Relaxed structures: LaYPd5Zn5

One point defect at a time was put into LaYPd5Zn5: Pd vacancy (next to 6 Pd and 2 Zn); Zn-on-Pd antisite (next to 3 La, 3 Pd and 6 Zn). The perfect cell has 36 atoms. Its lattice was held, and the atoms relaxed.

LaYPd5Zn5 (P3m1), relaxed in PBEsol:
{"group": "P3m1", "cell": {"a": 5.296, "c": 8.572}, "sites": [["La", "1a", 0, 0, 0.5327], ["Pd", "1b", "1/3", "2/3", 0.0132], ["Pd", "1c", "2/3", "1/3", 0.4866], ["Pd", "3d", 0.0002, 0.5001, 0.7519], ["Y", "1a", 0, 0, 0.9681], ["Zn", "1b", "1/3", "2/3", 0.5028], ["Zn", "1c", "2/3", "1/3", 0.9965], ["Zn", "3d", 0.5004, 0.0008, 0.2481]]}

A neutral Pd vacancy (next to 6 Pd and 2 Zn) in LaYPd5Zn5 (P3m1), 36-atom cell, relaxed in PBEsol:
35
Lattice="0 0 8.5717 0 9.1725 0 -7.9436 -4.5863 0" pbc="T T T"
Zn -5.384 -2.989 0.065
Zn -7.928 1.418 0.065
Zn -2.44 1.649 0.093
Y -5.163 0.077 0.232
Y -7.903 4.491 0.229
Y -2.711 4.669 0.229
Pd -4.045 -2.184 2.118
Pd -2.502 0.093 2.101
Pd -6.562 2.176 2.118
Pd -3.818 2.373 2.101
Pd -5.301 4.585 2.118
Pd -1.328 6.875 2.118
Pd -6.811 -2.392 2.173
Pd -0.181 4.47 2.173
La -5.344 -0.028 3.995
La -7.942 4.56 3.99
La -2.669 4.601 3.99
Zn -2.661 -1.496 4.235
Zn -5.273 3.03 4.235
Zn -0.081 3.011 4.279
Pd -5.319 -3.05 4.4
Pd -2.628 1.54 4.381
Pd -0.005 6.091 4.4
Zn -2.633 0.019 6.442
Zn -3.948 2.296 6.442
Zn -1.323 2.293 6.431
Zn -5.292 4.594 6.448
Zn -1.315 6.879 6.448
Zn -6.632 -2.295 6.467
Zn -3.983 -2.284 6.451
Zn -6.617 2.279 6.451
Zn -0.008 4.577 6.467
Pd -2.639 -1.498 8.462
Pd -5.264 3.05 8.462
Pd -0.065 3.02 8.5

A neutral Zn-on-Pd antisite (next to 3 La, 3 Pd and 6 Zn) in LaYPd5Zn5 (P3m1), 36-atom cell, relaxed in PBEsol:
{"group": "P31m", "cell": {"a": 9.173, "c": 8.572}, "sites": [["La", "3c", 0, 0.3385, 0.4626], ["Pd", "2b", "1/3", "2/3", 0.5147], ["Pd", "3c", 0, 0.6707, 0.9895], ["Pd", "3c", 0, 0.8337, 0.255], ["Pd", "6d", 0.1668, 0.6676, 0.2484], ["Y", "3c", 0, 0.3348, 0.0239], ["Zn", "1a", 0, 0, 0.0059], ["Zn", "1a", 0, 0, 0.5046], ["Zn", "2b", "1/3", "2/3", 0.0041], ["Zn", "3c", 0, 0.6668, 0.5001], ["Zn", "3c", 0, 0.8353, 0.7493], ["Zn", "6d", 0.1685, 0.6713, 0.7534]]}
